Relaxed structures: ReVS4

In ReVS4, every V atom was replaced by Ti, Nb or W. Each began in the structure of ReVS4, and the atoms and the lattice relaxed within its symmetry.

ReNbS4 (R3m), unstable to distortion according to a learned potential, relaxed in rev-vdW-DF2 (VASP):
{"group": "R3m", "cell": {"a": 3.284, "c": 34.627}, "sites": [["Nb", "3a", 0, 0, 0.0006], ["Re", "3a", 0, 0, 0.4992], ["S", "3a", 0, 0, 0.123], ["S", "3a", 0, 0, 0.2085], ["S", "3a", 0, 0, 0.6218], ["S", "3a", 0, 0, 0.7128]]}

ReWS4 (R3m), unstable to distortion according to a learned potential, relaxed in rev-vdW-DF2 (VASP):
{"group": "R3m", "cell": {"a": 3.176, "c": 36.715}, "sites": [["Re", "3a", 0, 0, 0.4999], ["S", "3a", 0, 0, 0.1244], ["S", "3a", 0, 0, 0.2091], ["S", "3a", 0, 0, 0.6235], ["S", "3a", 0, 0, 0.7094], ["W", "3a", 0, 0, 0.9998]]}

ReNbS4 (R3m), held on the lattice of ReVS4, spin-polarized, relaxed in rev-vdW-DF2 (VASP):
{"group": "R3m", "cell": {"a": 3.187, "c": 34.06}, "sites": [["Nb", "3a", 0, 0, 0.9993], ["Re", "3a", 0, 0, 0.5009], ["S", "3a", 0, 0, 0.2855], ["S", "3a", 0, 0, 0.3799], ["S", "3a", 0, 0, 0.7891], ["S", "3a", 0, 0, 0.8793]]}
